BaCd2PtSi (I4mm)

BaCd2PtSi was modelled from BaMg2PtSi (I4mm) by replacing Mg by Cd.

Method
r2SCAN: meta-GGA DFT (our DFT code), gave the structure
HSE06: hybrid DFT (our DFT code), relaxed for itself

Computing times, on virtual CPUs of a shared AMD EPYC server
Method | k-points | One run
r2SCAN (our DFT code) | 9×9×9 | 64 s on 1 CPU
r2SCAN+rVV10 (VASP) | 9×9×9 | not given
r2SCAN-L (VASP) | 9×9×9 | not given
HSE06 (our DFT code) | 7×7×7 | 75 s on 4 CPUs
One run is the wall time to compute the 5-atom cell from scratch, at fixed geometry with those k-points, plus any analysis of its bands, orbitals and charges, which differs between methods.

The plasma energy is the unscreened one, from the bands' slopes on the Fermi surface, which was sampled on a fine grid of its own, and not on the k-mesh. It is not the plasmon's energy, which is shifted by transitions between bands. Among metals that have been measured, Drude fits to optical data mostly come within 10% of such values for simple and noble metals. They are up to about 40% lower for transition metals and their compounds, and lower still for strongly correlated ones. The mean over directions is a root mean square, and can be far from the value in any one direction: here the values in the basal plane and along c differ by a factor of up to 1.6. Spin-orbit coupling can matter with Pt: in tests on metals with 5d elements, it lowered the plasma energy by 5% typically and 17% at most. The resistivity is only the part that phonons cause in a perfect, ordered crystal, by the Boltzmann equation with harmonic phonons and no thermal expansion. In tests, half of 74 compounds measured 1.1 to 2 times r2SCAN's value, or 1.2 to 2.1 times PBEsol's, in part from their defects. A quarter measured more, carbides often several times as much, and a few about a third less than was computed. Spin-orbit coupling is left out, and can matter with Pt: in tests with Ta, W, Re, Ir and Pt, leaving it out put the resistivity 4 to 36% low. The mean over directions is the inverse of the mean conductivity, and is near a polycrystal's value. HSE06 tends to make a metal's bands too wide and its moments too large, so a GGA is often nearer to measurement.

Structure
{"space_group": "I4mm (No. 107)", "abc_angstrom": [4.622, 4.622, 11.12], "angles": [90, 90, 90], "sites": [["Cd", "4b", 0, 0.5, 0.2551], ["Si", "2a", 0, 0, 0.394], ["Ba", "2a", 0, 0, 0.0052], ["Pt", "2a", 0, 0, 0.6042]]}

Properties
Method | Formation energy (eV/atom) | Volume per atom (Å³) | Resistivity from phonons at 300 K (mean over directions), in μΩ cm | Drude plasma energy (mean over directions), in eV
r2SCAN | −0.534 | 23.75 | 21.6 | 4.21
HSE06 | −0.517 | 23.88 | n/a | n/a

It has no band gap in r2SCAN. It has none in HSE06 either.

Stability
At 0 K, r2SCAN finds no imaginary vibration in a supercell of 135 atoms.